Relaxed structures: SnGeS2

The amount of Al in a sheet of SnGeS2 was varied, by putting it in place of one Sn atom in cells of 32 and 16 atoms. In each cell the atoms and the in-plane lattice relaxed.

A sheet of SnGeS2, relaxed in PBE (GPAW):
8
Lattice="3.8584 0 0 0 4.4138 0 0 0 21.4472" pbc="T T F"
Ge 2.894 1.641 6.55
S 0.965 0.034 6.708
S 2.894 2.102 8.937
Sn 0.965 3.915 9.274
Sn 2.894 0.445 12.173
S 0.965 2.259 12.51
S 2.894 4.326 14.739
Ge 0.965 2.719 14.897

Al substituting for Sn in a sheet of SnGeS2, 12.5% Al, spin-polarized, relaxed in PBE (GPAW):
32
Lattice="0 -8.8143 0 7.5499 4.4072 0 0 0 21.4472" pbc="T T F"
S 0.944 -4.418 6.24
Ge 2.884 -2.787 6.53
Ge 6.553 1.62 6.53
Ge 2.755 -7.114 6.562
Ge 6.683 -2.706 6.562
S 4.83 -4.355 6.708
S 4.607 0.052 6.708
S 0.944 0.021 6.848
Al 0.944 -4.686 8.513
S 2.612 -6.372 8.927
S 6.826 -1.965 8.927
S 2.6 -2.904 8.971
S 6.838 1.503 8.971
Sn 4.654 -4.782 9.3
Sn 4.783 -0.375 9.3
Sn 0.944 -0.684 9.419
Sn 2.829 -4.013 12.219
Sn 6.614 -3.961 12.231
Sn 2.823 0.446 12.231
Sn 6.609 0.394 12.219
S 0.944 -2.142 12.528
S 4.692 -2.125 12.547
S 4.745 2.282 12.547
S 0.944 -6.509 12.613
S 2.851 -4.458 14.788
S 6.621 -4.473 14.805
S 2.816 -0.066 14.805
S 6.587 -0.05 14.788
Ge 0.944 -1.698 14.938
Ge 4.699 -1.689 14.946
Ge 4.738 2.719 14.946
Ge 0.944 -6.076 14.987

Al substituting for Sn in a sheet of SnGeS2, 25% Al, spin-polarized, relaxed in PBE (GPAW):
16
Lattice="-3.7789 4.4887 0 -3.7789 -4.4887 0 0 0 21.4472" pbc="T T F"
Ge -4.726 -2.763 6.686
Ge -4.721 1.726 6.686
S -6.613 0.122 6.809
S -2.834 0.114 7.014
S -4.654 -2.209 9.057
S -4.793 2.279 9.057
Al -2.834 -0.752 9.193
Sn -6.613 -0.403 9.397
Sn -4.661 0.407 12.033
Sn -1.008 0.407 12.033
S -2.834 -2.289 12.402
S -2.834 2.28 12.411
S -4.698 -0.152 14.605
S -0.97 -0.152 14.605
Ge -2.834 -1.8 14.79
Ge -2.834 2.749 14.798
